Crystal record: Mo2Sn2S5Se3 (Cm)

Mo2Sn2S5Se3 was modelled from W2Sn2S5Se3 (Cm; itself made from SnS2 by substitution) by replacing W by Mo.

VASP relaxed the cell in rev-vdW-DF2, with PBE PAW potentials (S, Se, Mo_sv, Sn_d), a 450 eV cutoff, Gaussian smearing of 0.1 eV.

Computing times, on virtual CPUs of a shared server
Method | k-points | One run
rev-vdW-DF2 (VASP) | 9×5×9 | 3.1 min on 8 CPUs
revTPSS (VASP) | 9×5×9 | 3.6 min on 12 CPUs
One run is the wall time to compute the 12-atom cell from scratch, at fixed geometry with those k-points, plus any analysis of its bands, orbitals and charges, which differs between methods.

A machine-learned potential finds that this structure, once disturbed, distorts and gains at least 47 meV per atom. The density of states is a broadened average over interpolated bands, and can be 20% or more from the value at the Fermi level itself. The formation energy's elemental references include the S8 molecule. A review of the runs doubts the density of states, as the average over energy may be far from the value at the Fermi level itself, and can even change the other way.

Monoclinic, Cm (No. 8), with a = 24.021 Å, b = 3.482 Å, c = 6.666 Å, β = 105.0°
S 2a (0.2462, 0, 0.191), 2a (0.8720, 0, 0.193), 2a (0.1265, 0, 0.752), 2a (0.5015, 0, 0.519), 2a (0.7549, 0, 0.766)
Se 2a (0.3789, 0, 0.734), 2a (0.6270, 0, 0.321), 2a (0.9963, 0, 0.049)
Sn 2a (0.8004, 0, 0.447), 2a (0.5732, 0, 0.906)
Mo 2a (0.0547, 0, 0.401), 2a (0.3184, 0, 0.971)

Method | Formation energy (eV/atom) | Volume per atom (Å³) | Density of states within 0.4 eV of E_F (states/eV per atom)
rev-vdW-DF2 | −0.459 | 22.43 | 0.47

It has no band gap in rev-vdW-DF2, and the states at the Fermi level are mainly Mo d and S p.